Crystal record: SrCdS2O8 (P-3m1)

This crystal was derived from SrCaS2O8 (P-3m1) by replacing Ca by Cd.

Method
Our DFT code relaxed the cell in HSE06, with our DFT code's soft PAW datasets, plane waves to 420 eV, Gaussian smearing of 0.02 eV. A copy was also relaxed with r2SCAN (our DFT code), the machine-learned potential MACE-MPA-0 and r2SCAN+rVV10 (our DFT code).

Computing times, on virtual CPUs of a shared Intel Xeon server
Method | k-points | One run
HSE06 (our DFT code) | 5×5×3 | 2.7 min on 2 CPUs
r2SCAN (our DFT code) | 5×5×3 | 2 min on 1 CPU
r2SCAN+rVV10 (our DFT code) | 5×5×3 | 3.1 min on 1 CPU
LMBJ (VASP) | 5×5×3 | not given
RS-DDH (VASP) | 3×3×2 | not given
HSE06+BSE (VASP) | 5×5×3 | not given
MACE-MPA-0 | n/a | 1 s on 1 CPU
One run is the wall time to compute the 12-atom cell from scratch, at fixed geometry with those k-points, plus any analysis of its bands, orbitals and charges, which differs between methods. One run of RS-DDH (VASP) leaves out the run for its permittivity. The time of a method with +BSE in its name includes its semilocal bands and screening, but not the run whose gap it borrows.

The formation energy's elemental references include the S8 molecule.

Structure
Trigonal, P-3m1 (No. 164), with a = 5.234 Å, c = 7.402 Å
O 2d (1/3, 2/3, 0.024), 6i (0.1794, 0.3588, 0.286)
S 2d (1/3, 2/3, 0.221)
Cd 1b (0, 0, 1/2)
Sr 1a (0, 0, 0)

Cd has 6 O at 2.27 Å; S has 4 O at 1.46 to 1.47 Å.

Properties
Property | HSE06 | r2SCAN | MACE-MPA-0 | r2SCAN+rVV10
Band gap (eV) | 6.08 | 4.87 | n/a | 4.87
Formation energy (eV/atom) | −1.858 | −1.945 | −1.935 | −1.998
Volume per atom (Å³) | 14.64 | 14.48 | 15.11 | 14.27
Bulk modulus (GPa) | n/a | n/a | 56 | n/a
Harmonic-mean electron mass (m_e) | n/a | 0.605 | n/a | 0.589
Shear modulus (GPa) | n/a | n/a | 18 | n/a
Debye temperature from elasticity (K) | n/a | n/a | 307 | n/a
Highest TO phonon at Γ (cm⁻¹) | 1226 | 1196 | 1122 | n/a

In HSE06 the gap is nearly direct. LMBJ in the program VASP disagrees on the harmonic-mean electron mass, giving 0.826 m_e. The hybrid RS-DDH in the program VASP disagrees on the band gap, giving 8.20 eV. Excitons were added by the Bethe-Salpeter equation (HSE06+BSE, in VASP), on PBEsol bands moved rigidly to the gap of HSE06. In tests, such excitons' binding energies lay up to 35% above those of published calculations. The ions are held still. In a polar crystal their screening weakens the real binding, at times severalfold if it is well under 1 eV. The equation's k-mesh and limited bands can put its refractive index 5% off, or 10% near the absorption edge. HSE06's gap is often 1 to 3 eV too narrow in a wide-gap crystal, and about 1 eV in a thin film, which puts the excitons too low by as much, and an index up to 15% too high. In HSE06+BSE, the lowest direct exciton's binding energy is 1.08 eV and the mean refractive index at 589 nm is 1.69. The binding energy counts from the smallest direct gap, and that exciton is dark or weak.

Stability
At 0 K, HSE06 finds it unstable, with imaginary vibration at the zone centre (down to 45i cm⁻¹).